Relaxed structures: NiAgIn2

Films of NiAgIn2 with (010) faces were cut to different thicknesses. Each has the bulk's composition, and bare surfaces. Indices refer to the conventional cell of the ordered crystal (Imm2). The in-plane lattice was held at the bulk's, and all atoms relaxed.

NiAgIn2 (Imm2), relaxed in PBEsol:
{"group": "Imm2", "cell": {"a": 2.924, "b": 4.308, "c": 11.602}, "sites": [["Ag", "2b", 0, 0.5, 0.6974], ["In", "2a", 0, 0, 0.5208], ["In", "2b", 0, 0.5, 0.3093], ["Ni", "2a", 0, 0, 0.0001]]}

The (010) surface of NiAgIn2 (Imm2), 4.3 Å film, relaxed in r2SCAN:
8
Lattice="11.9507 0 0 0 2.9226 0 0 0 15.1534" pbc="T T F"
In 11.653 1.461 4.186
Ni 0.056 0 6.251
Ag 9.973 1.461 6.864
In 1.89 1.461 7.198
In 7.866 0 7.955
Ag 3.997 0 8.29
Ni 6.031 1.461 8.903
In 5.678 0 10.967

The (010) surface of NiAgIn2 (Imm2), 4.3 Å film, relaxed in PBEsol:
8
Lattice="11.6023 0 0 0 2.9236 0 0 0 15.1534" pbc="T T F"
In 11.18 1.462 4.108
Ni 0.086 0 6.131
Ag 9.729 1.462 6.892
In 1.889 1.462 7.11
In 7.691 0 8.043
Ag 3.928 0 8.262
Ni 5.887 1.462 9.023
In 5.378 0 11.046

The (010) surface of NiAgIn2 (Imm2), 6.5 Å film, relaxed in r2SCAN:
12
Lattice="11.9507 0 0 0 2.9226 0 0 0 17.3068" pbc="T T F"
In 8.261 0 5.922
In 11.145 1.461 6.479
Ni 6.196 1.461 6.571
Ag 4.031 0 7.137
In 6.55 0 8.653
Ni 11.669 0 8.653
In 1.941 1.461 8.653
Ag 9.216 1.461 8.653
Ag 4.031 0 10.17
Ni 6.196 1.461 10.736
In 11.145 1.461 10.828
In 8.261 0 11.385

The (010) surface of NiAgIn2 (Imm2), 6.5 Å film, relaxed in PBEsol:
12
Lattice="11.6023 0 0 0 2.9236 0 0 0 17.3068" pbc="T T F"
In 8.051 0 5.95
In 10.874 1.462 6.47
Ni 6.001 1.462 6.573
Ag 3.872 0 7.12
In 6.331 0 8.653
Ni 11.299 0 8.653
In 1.893 1.462 8.653
Ag 8.939 1.462 8.653
Ag 3.872 0 10.187
Ni 6.001 1.462 10.733
In 10.874 1.462 10.837
In 8.051 0 11.357

The (010) surface of NiAgIn2 (Imm2), 8.6 Å film, relaxed in r2SCAN:
16
Lattice="11.9507 0 0 0 2.9226 0 0 0 19.4602" pbc="T T F"
In 10.768 1.461 5.651
In 7.906 0 6.036
In 2.02 1.461 7.149
Ag 4.471 0 7.2
Ni 11.819 0 7.602
Ni 6.647 1.461 7.703
Ag 9.415 1.461 8.295
In 6.049 0 9.711
In 0.073 1.461 9.749
Ag 3.439 0 11.166
Ni 0.672 0 11.757
Ni 5.843 1.461 11.858
In 7.995 0 12.311
Ag 10.447 1.461 12.26
In 1.93 1.461 13.424
In 4.793 0 13.81

The (010) surface of NiAgIn2 (Imm2), 8.6 Å film, relaxed in PBEsol:
16
Lattice="11.6023 0 0 0 2.9236 0 0 0 19.4602" pbc="T T F"
In 10.467 1.462 5.646
In 7.678 0 6.012
Ag 4.358 0 7.157
In 1.967 1.462 7.167
Ni 11.443 0 7.627
Ni 6.466 1.462 7.703
Ag 9.127 1.462 8.284
In 5.865 0 9.695
In 0.064 1.462 9.765
Ag 3.326 0 11.176
Ni 0.665 0 11.758
Ni 5.642 1.462 11.833
In 7.768 0 12.293
Ag 10.159 1.462 12.304
In 1.877 1.462 13.448
In 4.666 0 13.814

The (010) surface of NiAgIn2 (Imm2), 10.8 Å film, relaxed in r2SCAN:
20
Lattice="11.9507 0 0 0 2.9226 0 0 0 21.6136" pbc="T T F"
Ag 4.036 0 6.299
In 11.111 1.461 6.609
Ni 6.202 1.461 6.694
In 8.317 0 6.987
In 2.209 1.461 7.983
Ni 0.151 0 8.639
In 5.497 0 8.701
Ag 9.835 1.461 9.247
Ag 3.236 0 10.807
In 7.863 0 10.807
In 0.47 1.461 10.807
Ni 5.594 1.461 10.807
Ag 9.835 1.461 12.367
In 5.497 0 12.912
Ni 0.151 0 12.974
In 2.209 1.461 13.63
In 8.317 0 14.627
Ni 6.202 1.461 14.919
In 11.111 1.461 15.005
Ag 4.036 0 15.315

The (010) surface of NiAgIn2 (Imm2), 10.8 Å film, relaxed in PBEsol:
20
Lattice="11.6023 0 0 0 2.9236 0 0 0 21.6136" pbc="T T F"
Ag 3.879 0 6.259
In 10.856 1.462 6.605
Ni 5.994 1.462 6.695
In 8.083 0 7.02
In 2.236 1.462 8.084
Ni 0.164 0 8.648
In 5.298 0 8.703
Ag 9.536 1.462 9.224
Ag 3.079 0 10.807
In 7.636 0 10.807
In 0.413 1.462 10.807
Ni 5.4 1.462 10.807
Ag 9.536 1.462 12.39
In 5.298 0 12.911
Ni 0.164 0 12.966
In 2.236 1.462 13.53
In 8.083 0 14.594
Ni 5.994 1.462 14.918
In 10.856 1.462 15.009
Ag 3.879 0 15.354
